Computed properties of NbMoRu2Co4 (Cmmm)

NbMoRu2Co4 was built from TaMoIr2Co4 (Cmmm; itself made from TaCo3 by substitution) by replacing Ta by Nb, then replacing Ir by Ru.

How was it computed?
The geometry is from PBEsol (GPAW, 650 eV cutoff) under symmetry constraints. Single-point runs followed with r2SCAN (VASP). Values from the machine-learned potential SevenNet-0 follow a separate relaxation.

Computing times, on virtual CPUs of a shared AMD EPYC server
Method | k-points | One run
PBEsol (GPAW) | 8×8×11 | 2.8 min on 8 CPUs
r2SCAN (VASP) | 8×8×11 | not given
SevenNet-0 | n/a | under 1 s on 1 CPU
One run is the wall time to compute the 8-atom cell from scratch, at fixed geometry with those k-points, plus any analysis of its bands, orbitals and charges, which differs between methods.

The properties listed below are for a state with no moment on Co. The density of states is a broadened average over interpolated bands, and can be 20% or more from the value at the Fermi level itself.

Where are the atoms?
The crystal is orthorhombic (Cmmm). Its primitive cell in fractional coordinates:
a, b, c = 5.186, 5.186, 3.657 Å; α, β, γ = 90°, 90°, 89.75°
Co 0 0.5 0
Co 0.2469 0.2469 0.5
Co 0.5 0 0
Co 0.7531 0.7531 0.5
Mo 0 0 0
Nb 0.5 0.5 0
Ru 0.7547 0.2453 0.5
Ru 0.2453 0.7547 0.5

What does the calculation predict?
Formation energy (eV/atom): PBEsol gives −0.108, SevenNet-0 gives −0.053
Volume per atom (Å³): PBEsol gives 12.29, SevenNet-0 gives 12.88
Bulk modulus (GPa): SevenNet-0 gives 228
Density of states at E_F (states/eV per atom): PBEsol gives 0.96, r2SCAN gives 0.82

It has no band gap in PBEsol, and the states at the Fermi level are mainly Co d and Ru d.

What is known of its stability?
At 0 K, SevenNet-0 finds it unstable, with imaginary vibration in a supercell of 64 atoms (down to 32i cm⁻¹).